Relaxed structures: Cs2UO2Cl4

Biaxial strain was applied to Cs2UO2Cl4 in the (001) plane. Positive strain is tensile. The atoms and the rest of the lattice relaxed, so that the only stress is the imposed one.

Cs2UO2Cl4 (C2/m), relaxed in LDA+U:
{"group": "C2/m", "cell": {"a": 11.498, "b": 7.472, "c": 5.649, "beta": 101.32}, "sites": [["Cl", "8j", 0.1032, 0.2576, 0.7919], ["Cs", "4i", 0.1656, 0.5, 0.3213], ["O", "4i", 0.1225, 0, 0.2451], ["U", "2a", 0, 0, 0]]}

Cs2UO2Cl4 (C2/m), relaxed in r2SCAN+D4:
{"group": "C2/m", "cell": {"a": 11.925, "b": 7.668, "c": 5.842, "beta": 101.11}, "sites": [["Cl", "8j", 0.1004, 0.2526, 0.7958], ["Cs", "4i", 0.1668, 0.5, 0.3246], ["O", "4i", 0.119, 0, 0.2369], ["U", "2a", 0, 0, 0]]}

Cs2UO2Cl4 (C2/m), +0.75% biaxial strain in the (001) plane, relaxed in r2SCAN:
{"group": "C2/m", "cell": {"a": 12.097, "b": 7.771, "c": 5.84, "beta": 100.89}, "sites": [["Cl", "8j", 0.0997, 0.2503, 0.7966], ["Cs", "4i", 0.167, 0.5, 0.3237], ["O", "4i", 0.1169, 0, 0.2366], ["U", "2a", 0, 0, 0]]}

Cs2UO2Cl4 (C2/m), +0.75% biaxial strain in the (001) plane, relaxed in PBEsol:
{"group": "C2/m", "cell": {"a": 11.963, "b": 7.664, "c": 5.774, "beta": 100.93}, "sites": [["Cl", "8j", 0.0994, 0.2516, 0.7969], ["Cs", "4i", 0.1673, 0.5, 0.3219], ["O", "4i", 0.119, 0, 0.2405], ["U", "2a", 0, 0, 0]]}

Cs2UO2Cl4 (C2/m), +0.75% biaxial strain in the (001) plane, relaxed in LDA+U:
{"group": "C2/m", "cell": {"a": 11.588, "b": 7.528, "c": 5.606, "beta": 101.27}, "sites": [["Cl", "8j", 0.1029, 0.2562, 0.7916], ["Cs", "4i", 0.1657, 0.5, 0.3206], ["O", "4i", 0.1213, 0, 0.2471], ["U", "2a", 0, 0, 0]]}

Cs2UO2Cl4 (C2/m), +0.75% biaxial strain in the (001) plane, relaxed in r2SCAN+D4:
{"group": "C2/m", "cell": {"a": 12.016, "b": 7.725, "c": 5.801, "beta": 101.05}, "sites": [["Cl", "8j", 0.1002, 0.2513, 0.7957], ["Cs", "4i", 0.167, 0.5, 0.324], ["O", "4i", 0.1178, 0, 0.2386], ["U", "2a", 0, 0, 0]]}

Cs2UO2Cl4 (C2/m), +1.5% biaxial strain in the (001) plane, relaxed in r2SCAN:
{"group": "C2/m", "cell": {"a": 12.187, "b": 7.829, "c": 5.799, "beta": 100.86}, "sites": [["Cl", "8j", 0.0995, 0.2491, 0.7967], ["Cs", "4i", 0.1672, 0.5, 0.3228], ["O", "4i", 0.1157, 0, 0.2387], ["U", "2a", 0, 0, 0]]}

Cs2UO2Cl4 (C2/m), +1.5% biaxial strain in the (001) plane, relaxed in PBEsol:
{"group": "C2/m", "cell": {"a": 12.052, "b": 7.721, "c": 5.735, "beta": 100.9}, "sites": [["Cl", "8j", 0.0992, 0.2503, 0.797], ["Cs", "4i", 0.1676, 0.5, 0.3216], ["O", "4i", 0.1178, 0, 0.2425], ["U", "2a", 0, 0, 0]]}

Cs2UO2Cl4 (C2/m), +1.5% biaxial strain in the (001) plane, relaxed in LDA+U:
{"group": "C2/m", "cell": {"a": 11.674, "b": 7.584, "c": 5.563, "beta": 101.18}, "sites": [["Cl", "8j", 0.1028, 0.2549, 0.7913], ["Cs", "4i", 0.1659, 0.5, 0.3205], ["O", "4i", 0.1201, 0, 0.2492], ["U", "2a", 0, 0, 0]]}

Cs2UO2Cl4 (C2/m), +1.5% biaxial strain in the (001) plane, relaxed in r2SCAN+D4:
{"group": "C2/m", "cell": {"a": 12.106, "b": 7.783, "c": 5.762, "beta": 101.0}, "sites": [["Cl", "8j", 0.1, 0.25, 0.7958], ["Cs", "4i", 0.1671, 0.5, 0.3235], ["O", "4i", 0.1166, 0, 0.2406], ["U", "2a", 0, 0, 0]]}

Cs2UO2Cl4 (C2/m), +2.25% biaxial strain in the (001) plane, relaxed in r2SCAN (doubtful: two programs disagree under PBEsol):
{"group": "C2/m", "cell": {"a": 12.277, "b": 7.887, "c": 5.761, "beta": 100.8}, "sites": [["Cl", "8j", 0.0995, 0.2478, 0.7969], ["Cs", "4i", 0.1674, 0.5, 0.3232], ["O", "4i", 0.1145, 0, 0.2406], ["U", "2a", 0, 0, 0]]}

Cs2UO2Cl4 (C2/m), +2.25% biaxial strain in the (001) plane, relaxed in PBEsol (doubtful: two programs disagree under PBEsol):
{"group": "C2/m", "cell": {"a": 12.142, "b": 7.778, "c": 5.696, "beta": 100.87}, "sites": [["Cl", "8j", 0.099, 0.249, 0.7971], ["Cs", "4i", 0.1679, 0.5, 0.3213], ["O", "4i", 0.1167, 0, 0.2444], ["U", "2a", 0, 0, 0]]}

Cs2UO2Cl4 (C2/m), +2.25% biaxial strain in the (001) plane, relaxed in LDA+U:
{"group": "C2/m", "cell": {"a": 11.76, "b": 7.64, "c": 5.522, "beta": 101.18}, "sites": [["Cl", "8j", 0.1027, 0.2535, 0.7915], ["Cs", "4i", 0.1661, 0.5, 0.3199], ["O", "4i", 0.1188, 0, 0.2517], ["U", "2a", 0, 0, 0]]}

Cs2UO2Cl4 (C2/m), +2.25% biaxial strain in the (001) plane, relaxed in r2SCAN+D4:
{"group": "C2/m", "cell": {"a": 12.196, "b": 7.84, "c": 5.722, "beta": 100.97}, "sites": [["Cl", "8j", 0.1, 0.2487, 0.796], ["Cs", "4i", 0.1673, 0.5, 0.3234], ["O", "4i", 0.1154, 0, 0.2427], ["U", "2a", 0, 0, 0]]}

Cs2UO2Cl4 (C2/m), +2.25% biaxial strain in the (001) plane, other dimensions held, relaxed in r2SCAN:
{"group": "C2/m", "cell": {"a": 12.277, "b": 7.887, "c": 5.884, "beta": 101.34}, "sites": [["Cl", "8j", 0.0985, 0.2475, 0.7994], ["Cs", "4i", 0.1673, 0.5, 0.324], ["O", "4i", 0.1154, 0, 0.2365], ["U", "2a", 0, 0, 0]]}

Cs2UO2Cl4 (C2/m), +2.25% biaxial strain in the (001) plane, other dimensions held, relaxed in PBEsol:
{"group": "C2/m", "cell": {"a": 12.142, "b": 7.778, "c": 5.818, "beta": 101.21}, "sites": [["Cl", "8j", 0.0982, 0.2488, 0.7993], ["Cs", "4i", 0.1677, 0.5, 0.321], ["O", "4i", 0.1174, 0, 0.2396], ["U", "2a", 0, 0, 0]]}

Cs2UO2Cl4 (C2/m), +2.25% biaxial strain in the (001) plane, other dimensions held, relaxed in LDA+U:
{"group": "C2/m", "cell": {"a": 11.761, "b": 7.64, "c": 5.65, "beta": 101.45}, "sites": [["Cl", "8j", 0.1019, 0.2536, 0.7942], ["Cs", "4i", 0.166, 0.5, 0.3218], ["O", "4i", 0.1194, 0, 0.2462], ["U", "2a", 0, 0, 0]]}

Cs2UO2Cl4 (C2/m), +2.25% biaxial strain in the (001) plane, other dimensions held, relaxed in r2SCAN+D4:
{"group": "C2/m", "cell": {"a": 12.196, "b": 7.84, "c": 5.846, "beta": 101.3}, "sites": [["Cl", "8j", 0.0991, 0.2486, 0.7982], ["Cs", "4i", 0.1672, 0.5, 0.3243], ["O", "4i", 0.1161, 0, 0.2379], ["U", "2a", 0, 0, 0]]}
